Relaxed structures: Cr3Au5

The amount of Cu in Cr3Au5 was varied, by putting it in place of one Cr atom (8-fold site) in cells of 32 and 16 atoms. In each cell the atoms and the lattice relaxed.

Cu substituting for Cr (8-fold site) in Cr3Au5 (Cmmm), 8.33% Cu, spin-polarized, not the ground state, relaxed in r2SCAN:
{"group": "Fmmm", "cell": {"a": 8.54, "b": 14.985, "c": 16.898}, "sites": [["Au", "8h", 0, 0.2456, 0.5], ["Au", "8i", 0, 0, 0.249], ["Au", "16k", 0.25, 0.138, 0.25], ["Au", "16m", 0, 0.1232, 0.3748], ["Au", "16m", 0, 0.1258, 0.1233], ["Au", "16o", 0.2427, 0.11, 0], ["Cr", "4b", 0, 0, 0.5], ["Cr", "8c", 0, 0.25, 0.25], ["Cr", "16j", 0.25, 0.25, 0.1148], ["Cr", "16n", 0.2461, 0, 0.1339], ["Cu", "4a", 0, 0, 0]]}

Cu substituting for Cr (8-fold site) in Cr3Au5 (Cmmm), 8.33% Cu, spin-polarized, not the ground state, relaxed in PBEsol:
{"group": "Fmmm", "cell": {"a": 8.503, "b": 14.456, "c": 16.856}, "sites": [["Au", "8h", 0, 0.2454, 0.5], ["Au", "8i", 0, 0, 0.2481], ["Au", "16k", 0.25, 0.1391, 0.25], ["Au", "16m", 0, 0.1228, 0.3744], ["Au", "16m", 0, 0.1264, 0.1232], ["Au", "16o", 0.2439, 0.1102, 0], ["Cr", "4b", 0, 0, 0.5], ["Cr", "8c", 0, 0.25, 0.25], ["Cr", "16j", 0.25, 0.25, 0.1155], ["Cr", "16n", 0.247, 0, 0.1339], ["Cu", "4a", 0, 0, 0]]}

Cu substituting for Cr (8-fold site) in Cr3Au5 (Cmmm), 8.33% Cu, spin-polarized, not the ground state, relaxed in r2SCAN+rVV10:
{"group": "Fmmm", "cell": {"a": 8.481, "b": 14.906, "c": 16.808}, "sites": [["Au", "8h", 0, 0.2458, 0.5], ["Au", "8i", 0, 0, 0.2491], ["Au", "16k", 0.25, 0.1377, 0.25], ["Au", "16m", 0, 0.1232, 0.3749], ["Au", "16m", 0, 0.1257, 0.1233], ["Au", "16o", 0.2429, 0.1105, 0], ["Cr", "4b", 0, 0, 0.5], ["Cr", "8c", 0, 0.25, 0.25], ["Cr", "16j", 0.25, 0.25, 0.1151], ["Cr", "16n", 0.2462, 0, 0.1336], ["Cu", "4a", 0, 0, 0]]}

Cu substituting for Cr (8-fold site) in Cr3Au5 (Cmmm), 8.33% Cu, spin-polarized, not the ground state, relaxed in HSE06:
{"group": "Fmmm", "cell": {"a": 8.534, "b": 15.278, "c": 16.85}, "sites": [["Au", "8h", 0, 0.246, 0.5], ["Au", "8i", 0, 0, 0.2497], ["Au", "16k", 0.25, 0.1349, 0.25], ["Au", "16m", 0, 0.1236, 0.375], ["Au", "16m", 0, 0.1252, 0.1234], ["Au", "16o", 0.2429, 0.1128, 0], ["Cr", "4b", 0, 0, 0.5], ["Cr", "8c", 0, 0.25, 0.25], ["Cr", "16j", 0.25, 0.25, 0.1157], ["Cr", "16n", 0.2457, 0, 0.1325], ["Cu", "4a", 0, 0, 0]]}

Cu substituting for Cr (8-fold site) in Cr3Au5 (Cmmm), 16.7% Cu, spin-polarized, not the ground state, relaxed in r2SCAN:
{"group": "Immm", "cell": {"a": 7.54, "b": 8.394, "c": 8.454}, "sites": [["Au", "2b", 0, 0.5, 0.5], ["Au", "2d", 0, 0.5, 0], ["Au", "8m", 0.2213, 0, 0.2445], ["Au", "8n", 0.2485, 0.2504, 0.5], ["Cr", "2c", 0, 0, 0.5], ["Cr", "8l", 0, 0.2676, 0.2466], ["Cu", "2a", 0, 0, 0]]}

Cu substituting for Cr (8-fold site) in Cr3Au5 (Cmmm), 16.7% Cu, spin-polarized, not the ground state, relaxed in PBEsol:
{"group": "Immm", "cell": {"a": 7.444, "b": 8.297, "c": 8.307}, "sites": [["Au", "2b", 0, 0.5, 0.5], ["Au", "2d", 0, 0.5, 0], ["Au", "8m", 0.2233, 0, 0.2459], ["Au", "8n", 0.2465, 0.2498, 0.5], ["Cr", "2c", 0, 0, 0.5], ["Cr", "8l", 0, 0.2649, 0.2463], ["Cu", "2a", 0, 0, 0]]}

Cu substituting for Cr (8-fold site) in Cr3Au5 (Cmmm), 16.7% Cu, spin-polarized, not the ground state, relaxed in r2SCAN+rVV10:
{"group": "Immm", "cell": {"a": 7.506, "b": 8.346, "c": 8.392}, "sites": [["Au", "2b", 0, 0.5, 0.5], ["Au", "2d", 0, 0.5, 0], ["Au", "8m", 0.2223, 0, 0.2447], ["Au", "8n", 0.2485, 0.2505, 0.5], ["Cr", "2c", 0, 0, 0.5], ["Cr", "8l", 0, 0.2668, 0.2466], ["Cu", "2a", 0, 0, 0]]}

Cu substituting for Cr (8-fold site) in Cr3Au5 (Cmmm), 16.7% Cu, spin-polarized, not the ground state, relaxed in HSE06:
{"group": "Immm", "cell": {"a": 7.654, "b": 8.398, "c": 8.461}, "sites": [["Au", "2b", 0, 0.5, 0.5], ["Au", "2d", 0, 0.5, 0], ["Au", "8m", 0.2279, 0, 0.2449], ["Au", "8n", 0.2495, 0.2511, 0.5], ["Cr", "2c", 0, 0, 0.5], ["Cr", "8l", 0, 0.2648, 0.2459], ["Cu", "2a", 0, 0, 0]]}
